Computed properties of IrCuPt4 (I422)

IrCuPt4 was derived from IrCuAl4 (I422; itself made from Al2Cu by substitution) by replacing Al by Pt.

r2SCAN: meta-GGA DFT (our DFT code), gave the structure
PBEsol: plane-wave DFT (our DFT code), relaxed for itself

Computing times, on virtual CPUs of a shared AMD EPYC server
Method | k-points | One run
r2SCAN (our DFT code) | 9×9×9 | 98 s on 1 CPU
PBEsol (our DFT code) | 9×9×9 | 59 s on 1 CPU
rSCAN (GPAW) | 9×9×9 | not given
MS-PBEl (VASP) | 9×9×9 | not given
HSE06 (our DFT code) | 7×7×7 | 2.6 min on 4 CPUs
One run is the wall time to compute the 6-atom cell from scratch, at fixed geometry with those k-points, plus any analysis of its bands, orbitals and charges, which differs between methods.

A machine-learned potential finds that this structure, once disturbed, distorts and gains at least 199 meV per atom. The plasma energy is the unscreened one, from the bands' slopes on the Fermi surface, which was sampled on a fine grid of its own, and not on the k-mesh. It is not the plasmon's energy, which is shifted by transitions between bands. Among metals that have been measured, Drude fits to optical data mostly come within 10% of such values for simple and noble metals. They are up to about 40% lower for transition metals and their compounds, and lower still for strongly correlated ones. The mean over directions is a root mean square, and can be far from the value in any one direction: here the values in the basal plane and along c differ by a factor of up to 1.6. Spin-orbit coupling can matter with Ir and Pt: in tests on metals with 5d elements, it lowered the plasma energy by 5% typically and 17% at most. The product ρλ of resistivity and mean free path follows from the Fermi surface alone, which was sampled on a fine grid of its own, and not on the k-mesh. It assumes one mean free path λ for all electrons, and gives neither ρ nor λ by itself. The smaller it is, the less resistivity a thin film's or wire's surfaces add. As a guide to real films it is rough: among metals that have been measured, fits to resistivity against thickness match it for some, and are larger for most, at times tenfold. The mean over directions is a harmonic one, and can be far from the value in any one direction: here the values in the basal plane and along c differ by a factor of up to 2.3. Spin-orbit coupling can matter with Ir and Pt: in tests on W and Pt, it raised ρλ by 10 to 25%.

data_IrCuPt4
_symmetry_space_group_name_H-M 'I422'
_symmetry_Int_Tables_number 97
_cell_length_a 6.116
_cell_length_b 6.116
_cell_length_c 4.889
_cell_angle_alpha 90
_cell_angle_beta 90
_cell_angle_gamma 90
loop_
_atom_site_label
_atom_site_fract_x
_atom_site_fract_y
_atom_site_fract_z
Pt1 0.153 0.347 0.25
Cu1 0 0 0.5
Ir1 0 0 0

Method | Formation energy (eV/atom) | Volume per atom (Å³) | Drude plasma energy (mean over directions), in eV | Resistivity times mean free path, ρλ (mean over directions), in 10⁻¹⁶ Ω m²
r2SCAN | 0.253 | 15.24 | 3.53 | 12.6
PBEsol | 0.287 | 14.99 | 3.50 | 12.4

It has no band gap in r2SCAN, and the states at the Fermi level are mainly Pt d and Ir d. It has none in HSE06 either.

At 0 K, PBEsol finds it unstable, with imaginary vibration at the zone centre (down to 31i cm⁻¹). In r2SCAN it is unstable against its elements.